Relaxed structures: FeNi3ZnAl3

Films of FeNi3ZnAl3 with (110) faces were cut to different thicknesses. Each has the bulk's composition, and bare surfaces. The in-plane lattice was held at the bulk's, and all atoms relaxed.

The (110) surface of FeNi3ZnAl3 (P4mm), 4.1 Å film, spin-polarized, relaxed in PBE (VASP):
16
Lattice="11.2436 0 0 0 4.1337 0 0 0 15.0667" pbc="T T F"
Al 1.53 0 6.28
Al 4.258 0 6.343
Zn 6.998 0 6.277
Al 9.702 0 6.259
Ni 2.835 2.067 6.626
Ni 5.583 2.067 6.677
Ni 8.454 2.067 6.673
Fe 11.236 2.067 6.839
Fe 11.236 0 8.227
Ni 2.835 0 8.441
Ni 5.583 0 8.39
Ni 8.454 0 8.394
Al 4.258 2.067 8.724
Al 1.53 2.067 8.786
Zn 6.998 2.067 8.79
Al 9.702 2.067 8.808

The (110) surface of FeNi3ZnAl3 (P4mm), 6.2 Å film, spin-polarized, relaxed in PBE (VASP):
24
Lattice="11.2436 0 0 0 4.1337 0 0 0 17.1335" pbc="T T F"
Zn 7.009 0 6.332
Al 1.452 0 6.444
Al 4.259 0 6.385
Al 9.769 0 6.44
Ni 2.864 2.067 6.575
Ni 5.583 2.067 6.585
Ni 8.425 2.067 6.577
Fe 11.239 2.067 6.63
Ni 2.884 0 8.567
Ni 5.601 0 8.567
Ni 8.38 0 8.567
Fe 11.238 0 8.567
Al 1.491 2.067 8.567
Al 4.254 2.067 8.567
Zn 7.002 2.067 8.567
Al 9.738 2.067 8.567
Ni 5.583 2.067 10.548
Fe 11.239 2.067 10.503
Ni 2.864 2.067 10.558
Ni 8.425 2.067 10.557
Al 1.452 0 10.689
Al 4.259 0 10.749
Al 9.769 0 10.693
Zn 7.009 0 10.802

The (110) surface of FeNi3ZnAl3 (P4mm), 8.3 Å film, spin-polarized, relaxed in PBE (VASP):
32
Lattice="11.2436 0 0 0 4.1337 0 0 0 19.2002" pbc="T T F"
Al 1.423 0 6.413
Al 4.239 0 6.393
Zn 7.027 0 6.352
Al 9.803 0 6.414
Fe 0.005 2.067 6.522
Ni 2.821 2.067 6.595
Ni 5.571 2.067 6.608
Ni 8.477 2.067 6.616
Fe 0.004 0 8.53
Ni 8.437 0 8.546
Ni 2.835 0 8.563
Ni 5.582 0 8.552
Al 1.378 2.067 8.609
Al 4.226 2.067 8.579
Zn 7.025 2.067 8.592
Al 9.851 2.067 8.624
Al 1.378 0 10.591
Al 4.226 0 10.621
Zn 7.025 0 10.608
Al 9.851 0 10.577
Ni 2.835 2.067 10.637
Ni 5.582 2.067 10.649
Fe 0.004 2.067 10.67
Ni 8.437 2.067 10.655
Ni 2.821 0 12.606
Ni 5.571 0 12.592
Ni 8.477 0 12.585
Fe 0.005 0 12.679
Al 1.423 2.067 12.788
Al 4.239 2.067 12.807
Zn 7.027 2.067 12.848
Al 9.803 2.067 12.786

The (110) surface of FeNi3ZnAl3 (P4mm), 10.3 Å film, spin-polarized, relaxed in PBE (VASP):
40
Lattice="11.2436 0 0 0 4.1337 0 0 0 21.267" pbc="T T F"
Zn 7.024 0 6.345
Al 1.434 0 6.41
Al 4.235 0 6.38
Al 9.798 0 6.419
Fe 0.001 2.067 6.56
Ni 2.824 2.067 6.583
Ni 5.569 2.067 6.584
Ni 8.471 2.067 6.621
Fe 0.007 0 8.521
Ni 5.581 0 8.539
Ni 2.839 0 8.566
Ni 8.434 0 8.561
Al 1.402 2.067 8.609
Al 4.23 2.067 8.563
Zn 7.011 2.067 8.58
Al 9.843 2.067 8.627
Al 1.361 0 10.633
Al 4.238 0 10.633
Zn 7.014 0 10.633
Al 9.877 0 10.633
Fe 0.012 2.067 10.633
Ni 2.846 2.067 10.633
Ni 5.575 2.067 10.633
Ni 8.433 2.067 10.633
Al 9.843 2.067 12.64
Fe 0.007 0 12.746
Ni 2.839 0 12.701
Ni 5.581 0 12.728
Ni 8.434 0 12.706
Al 1.402 2.067 12.658
Al 4.23 2.067 12.704
Zn 7.011 2.067 12.687
Ni 8.471 2.067 14.645
Fe 0.001 2.067 14.706
Ni 2.824 2.067 14.684
Ni 5.569 2.067 14.683
Al 9.798 0 14.848
Al 1.434 0 14.857
Al 4.235 0 14.887
Zn 7.024 0 14.922
